Computed properties of Rb2NaGaI4 (P2/m)

This crystal was modelled from K2NaGaI4 (P2/m) by replacing K by Rb.

How was it computed?
Structure relaxed by r2SCAN in our DFT code. Relaxed separately: the hybrid HSE06 (VASP) and PBEsol (our DFT code).

Computing times, on virtual CPUs of a shared AMD EPYC server
Method | k-points | One run
r2SCAN (our DFT code) | 4×6×4 | 1.7 min on 1 CPU
PBEsol (our DFT code) | 4×6×4 | 74 s on 1 CPU
r2SCAN+SOC (our DFT code) | 4×6×4 | 63 s on 4 CPUs
HSE03 (VASP) | 2×3×2 | not given
HSE06 (VASP) | 2×3×2 | not given
One run is the wall time to compute the 8-atom cell from scratch, at fixed geometry with those k-points, plus any analysis of its bands, orbitals and charges, which differs between methods. Semilocal runs correct the energies, forces and stresses of HSE03 (VASP) and HSE06 (VASP) for a coarse k-mesh, and a single run's time leaves them out.

Spin-orbit coupling is left out of the properties listed below, though the crystal holds I. The formation energy's elemental references include the I2 molecule. The HSE06 k-mesh is coarse, which can put its gap about 0.05 eV off.

Where are the atoms?
{"space_group": "P2/m (No. 10)", "abc_angstrom": [8.509, 4.896, 8.615], "angles": [90, 109.07, 90], "sites": [["Na", "1f", 0, 0.5, 0.5], ["Rb", "1a", 0, 0, 0], ["Rb", "1e", 0.5, 0.5, 0], ["Ga", "1g", 0.5, 0, 0.5], ["I", "2m", 0.2354, 0, 0.717], ["I", "2n", 0.2563, 0.5, 0.2813]]}

Rb has 6 I at 3.63 to 3.67 Å; Na has 6 I at 3.32 Å; Ga has 6 I at 3.36 Å.

What does the calculation predict?
Band gap (eV): r2SCAN gives 3.39, HSE06 gives 3.83, PBEsol gives 2.85
Formation energy (eV/atom): r2SCAN gives −1.405, HSE06 gives −1.302, PBEsol gives −1.266
Volume per atom (Å³): r2SCAN gives 42.40, HSE06 gives 43.13, PBEsol gives 40.32
Mean static permittivity: PBEsol gives 9.4
Bulk modulus (GPa): PBEsol gives 15
Harmonic-mean electron mass (m_e): r2SCAN gives 0.551, HSE06 gives 0.532, PBEsol gives 0.489

In r2SCAN the gap is indirect; the valence edge is mainly I p and Ga s.

What is known of its stability?
At 0 K, r2SCAN finds no imaginary vibration at the zone centre.